Pt4V2Nb2O13 (Imm2)

The starting structure is that of Pb4Ti2Sb2O13 (Imm2), with Ti replaced by V, Pb replaced by Pt, and Sb replaced by Nb.

VASP relaxed the atoms and the lattice in PBE+U, with PBE PAW potentials (O, V_pv, Nb_pv, Pt), a 520 eV cutoff, Gaussian smearing of 0.05 eV, U = 3.25 eV on V d and 4×4×4 k-points along the computed cell's own vectors. r2SCAN was run once at that geometry, with no U, from the same starting spins. The spins are collinear and spin–orbit coupling is left out, so no moment has an orbital part. An atom's moment is the part within a sphere round it, so the atoms' moments needn't add up to the cell's. In a test, such moments on V to Ni lay typically 0.2 to 0.4 μB from measured ordered moments. In a test, a search of spin orders like the one below ended with antiparallel spins for three in four known antiferromagnets, and with parallel ones for seven in eight ferromagnets.

Computing times, on virtual CPUs of a shared Intel Xeon server
Method | k-points | Work | Runs | Total CPU time
PBE+U (VASP) | 4×4×4 | 1 cell of 21 atoms, relaxed | 11 | 13 h
r2SCAN (VASP) | 4×4×4 | 1 cell of 21 atoms, fixed geometry | 1 | 1.8 h
A total includes any relaxation, mostly from another method's geometry, and further runs for band edges, spin states, other properties or references, whose cells and meshes can differ.

A machine-learned potential finds that the relaxed structure, once disturbed, distorts and gains about 72 meV per atom or more. The atoms moved far, or the cell changed much in shape, as it relaxed. So its bonds may not be those of the starting structure. In a metal, r2SCAN tends to overstate moments. The PBE+U formation energy is against the pure elements, each relaxed by the same method but with no U on V. It includes the fitted corrections of Wang et al. (2021) that the Materials Project uses: −0.687 eV for each O and −1.700 eV for each V. In a test on known compounds, such values lay typically 0.05 eV per atom from measured enthalpies, and over 0.18 in one case of ten. It doesn't show whether the crystal is stable against other compounds.

The crystal is orthorhombic (Imm2). Its 21-atom cell in JSON:
{"lattice_angstrom": [[-2.9959, 4.7339, 6.0094], [2.9959, -4.7339, 6.0094], [2.9959, 4.7339, -6.0094]], "species": ["O", "O", "O", "O", "O", "O", "O", "O", "O", "O", "O", "O", "O", "V", "V", "Nb", "Nb", "Pt", "Pt", "Pt", "Pt"], "fractional": [[0.591, 0.4738, 0.5697], [0.9041, 0.4738, 0.8829], [0.0919, 0.5919, 0.5], [0.9041, 0.0212, 0.4303], [0.591, 0.0212, 0.1171], [0.5712, 0.0712, 0.5], [0.1081, 0.1081, 0.0], [0.2074, 0.68, 0.01], [0.67, 0.68, 0.4726], [0.5786, 0.5786, 0.0], [0.67, 0.1974, 0.99], [0.2074, 0.1974, 0.5274], [0.3235, 0.3235, 0.0], [0.6579, 0.9132, 0.2553], [0.6579, 0.4026, 0.7447], [0.5562, 0.3428, 0.2134], [0.1294, 0.3428, 0.7866], [0.2017, 0.4723, 0.2705], [0.2017, 0.9312, 0.7295], [0.0554, 0.8386, 0.2168], [0.6218, 0.8386, 0.7832]]}

Spin moments in μB, in the same order of atoms:
PBE+U: −0.05 −0.05 −0.05 −0.05 −0.05 −0.12 −0.44 0.00 0.00 −0.12 0.00 0.00 0.00 1.15 1.15 0.04 0.04 −0.29 −0.29 −0.04 −0.04
r2SCAN: −0.04 −0.04 −0.02 −0.04 −0.04 −0.06 0.01 0.00 0.00 −0.10 0.00 0.00 0.00 0.99 0.99 0.04 0.04 −0.01 −0.01 0.02 0.02

Net spin moment of the 21-atom cell: PBE+U gives 0.75 μB, r2SCAN gives 1.87 μB
Formation energy: PBE+U gives −1.645 eV/atom
Volume: PBE+U gives 16.23 Å³ per atom

In PBE+U the state given has antiparallel spins that don't cancel, and no gap or one of under 0.1 eV. Its spins started with sizes of 3 μB on V and 0.6 μB on Nb. The crystal was first relaxed from a start with parallel spins, and one other pattern of signs was then tried at that geometry. The first state is the one given. The other had antiparallel spins that cancel, and lay 469 meV per atom of V above it. An order that wasn't tried may lie lower. The relaxation kept the symmetry of the atoms and their starting spins. Any distortions of under 0.02 Å were then averaged out. r2SCAN reached another spin state than PBE+U did.